Relaxed structures: GdF3

Films of GdF3 were cut with (010) or (100) faces. Each has the bulk's composition, and bare surfaces. The in-plane lattice was held at the bulk's, and all atoms relaxed.

GdF3 (Pnma), spin-polarized, relaxed in PBEsol:
{"group": "Pnma", "cell": {"a": 6.512, "b": 6.955, "c": 4.376}, "sites": [["F", "4c", 0.0203, 0.75, 0.4192], ["F", "8d", 0.1651, 0.5638, 0.8862], ["Gd", "4c", 0.1311, 0.25, 0.0647]]}

GdF3 (Pnma), spin-polarized, relaxed in r2SCAN:
{"group": "Pnma", "cell": {"a": 6.562, "b": 6.982, "c": 4.387}, "sites": [["F", "4c", 0.02, 0.75, 0.4202], ["F", "8d", 0.1653, 0.5641, 0.888], ["Gd", "4c", 0.1315, 0.25, 0.0647]]}

The (010) surface of GdF3 (Pnma), 10.4 Å film, spin-polarized, relaxed in PBEsol:
24
Lattice="4.376 0 0 0 6.5124 0 0 0 22.5444" pbc="T T F"
F 1.585 2.225 6.52
F 0.603 5.481 6.52
F 3.937 3.133 7.741
F 2.627 6.389 7.741
Gd 0.363 0.816 7.786
Gd 1.825 4.072 7.786
F 1.642 2.181 9.121
F 0.546 5.437 9.121
F 3.866 1.059 9.959
F 2.698 4.315 9.959
F 1.829 0.133 11.272
Gd 2.489 2.403 11.272
F 0.359 3.389 11.272
Gd 4.075 5.659 11.272
F 3.866 1.059 12.586
F 2.698 4.315 12.586
F 1.642 2.181 13.423
F 0.546 5.437 13.423
Gd 0.363 0.816 14.758
F 3.937 3.133 14.804
Gd 1.825 4.072 14.758
F 2.627 6.389 14.804
F 1.585 2.225 16.025
F 0.603 5.481 16.025

The (010) surface of GdF3 (Pnma), 10.4 Å film, spin-polarized, relaxed in r2SCAN:
24
Lattice="4.3866 0 0 0 6.5619 0 0 0 22.5444" pbc="T T F"
F 1.605 2.239 6.507
F 0.588 5.52 6.507
F 3.958 3.157 7.742
F 2.622 6.438 7.742
Gd 0.359 0.827 7.775
Gd 1.834 4.108 7.775
F 1.657 2.196 9.112
F 0.537 5.477 9.112
F 3.885 1.07 9.956
F 2.695 4.351 9.956
F 1.838 0.131 11.272
Gd 2.494 2.418 11.272
F 0.355 3.412 11.272
Gd 4.086 5.699 11.272
F 3.885 1.07 12.589
F 2.695 4.351 12.589
F 1.657 2.196 13.433
F 0.537 5.477 13.433
Gd 0.359 0.827 14.769
F 3.958 3.157 14.803
Gd 1.834 4.108 14.769
F 2.622 6.438 14.803
F 1.605 2.239 16.037
F 0.588 5.52 16.037

The (100) surface of GdF3 (Pnma), 9.8 Å film, spin-polarized, relaxed in PBEsol:
24
Lattice="6.9549 0 0 0 4.376 0 0 0 21.6623" pbc="T T F"
F 3.716 2.489 6.352
F 6.717 2.489 6.352
Gd 1.739 1.873 6.951
F 5.216 0.327 7.574
F 1.739 4.061 7.565
Gd 5.216 2.515 8.18
F 0.462 1.709 8.739
F 3.015 1.709 8.739
F 3.863 3.85 9.718
F 6.569 3.85 9.718
Gd 1.739 0.305 10.152
F 5.216 1.825 10.563
F 1.739 2.551 11.099
Gd 5.216 4.071 11.51
F 0.386 0.526 11.944
F 3.092 0.526 11.944
F 3.94 2.667 12.923
F 6.493 2.667 12.923
Gd 1.739 1.861 13.482
F 5.216 0.315 14.097
F 1.739 4.049 14.088
Gd 5.216 2.503 14.712
F 0.238 1.887 15.31
F 3.239 1.887 15.31

The (100) surface of GdF3 (Pnma), 9.8 Å film, spin-polarized, relaxed in r2SCAN:
24
Lattice="6.9818 0 0 0 4.3866 0 0 0 21.6623" pbc="T T F"
F 3.723 2.522 6.329
F 6.75 2.522 6.329
Gd 1.745 1.873 6.925
F 5.236 0.348 7.547
F 1.745 4.067 7.579
Gd 5.236 2.541 8.171
F 0.462 1.721 8.724
F 3.028 1.721 8.724
F 3.884 3.87 9.71
F 6.589 3.87 9.71
Gd 1.745 0.302 10.137
F 5.236 1.835 10.57
F 1.745 2.551 11.093
Gd 5.236 4.085 11.525
F 0.393 0.517 11.952
F 3.098 0.517 11.952
F 3.953 2.666 12.939
F 6.519 2.666 12.939
Gd 1.745 1.846 13.491
F 5.236 0.319 14.083
F 1.745 4.038 14.115
Gd 5.236 2.513 14.737
F 0.232 1.864 15.333
F 3.259 1.864 15.333
